Crystal record: TiZr3Se8 (P-4m2)

This crystal was derived from HfZr3O8 (P-4m2; itself made from ZrO2 by substitution) by replacing O by Se, then replacing Hf by Ti.

Method
We optimised the atoms and lattice with plane-wave PBE in GPAW, keeping the symmetry. For comparison we relaxed it with the machine-learned potential PET-MAD-S 1.6.

Computing times, on virtual CPUs of a shared server
Method | k-points | One run
PBE (GPAW) | 7×7×2 | 5.6 min on 2 CPUs
PET-MAD-S 1.6 | n/a | under 1 s on 1 CPU
One run is the wall time to compute the 12-atom cell from scratch, at fixed geometry with those k-points, plus any analysis of its bands, orbitals and charges, which differs between methods.

A machine-learned potential finds that this structure, once disturbed, distorts and gains at least 216 meV per atom.

Structure
data_TiZr3Se8
_symmetry_space_group_name_H-M 'P-4m2'
_symmetry_Int_Tables_number 115
_cell_length_a 4.603
_cell_length_b 4.603
_cell_length_c 13.326
_cell_angle_alpha 90
_cell_angle_beta 90
_cell_angle_gamma 90
loop_
_atom_site_label
_atom_site_fract_x
_atom_site_fract_y
_atom_site_fract_z
Se1 0 0.5 0.1501
Se2 0 0.5 0.4048
Se3 0.5 0 0.3564
Se4 0.5 0 0.1034
Zr1 0 0 0
Zr2 0.5 0.5 0.2533
Ti1 0 0 0.5

Zr has 8 Se at 2.68 to 3.06 Å; Ti has 8 Se at 2.63 to 2.99 Å.

Stability
At 0 K, PET-MAD-S 1.6 finds it unstable, with imaginary vibration at the zone centre (down to 86i cm⁻¹).

Properties
Property | PBE | PET-MAD-S 1.6
Band gap (eV) | 0.14 | n/a
Formation energy (eV/atom) | −1.000 | −1.174
Volume per atom (Å³) | 23.53 | 23.91

The PBE gap is so narrow that the bands may be crossed or inverted. The tight-binding model GFN1-xTB has no result, as it failed a test of convergence.